Relaxed structures: YZrPt4

In YZrPt4 at 15 GPa, every Pt atom was replaced by Co, Ni or Rh. Each began in the structure of YZrPt4, and the atoms and the lattice relaxed at 15 GPa within its symmetry.

YZrCo4 (F-43m), at 15 GPa, relaxed in PBEsol (GPAW):
{"group": "F-43m", "cell": {"a": 6.738}, "sites": [["Co", "16e", 0.1252, 0.1252, 0.6252], ["Y", "4c", 0.25, 0.25, 0.25], ["Zr", "4a", 0, 0, 0]]}

YZrNi4 (F-43m), at 15 GPa, relaxed in PBEsol (GPAW):
{"group": "F-43m", "cell": {"a": 6.786}, "sites": [["Ni", "16e", 0.1252, 0.1252, 0.6252], ["Y", "4c", 0.25, 0.25, 0.25], ["Zr", "4a", 0, 0, 0]]}

YZrRh4 (F-43m), at 15 GPa, relaxed in PBEsol (GPAW):
{"group": "F-43m", "cell": {"a": 7.211}, "sites": [["Rh", "16e", 0.125, 0.125, 0.625], ["Y", "4c", 0.25, 0.25, 0.25], ["Zr", "4a", 0, 0, 0]]}
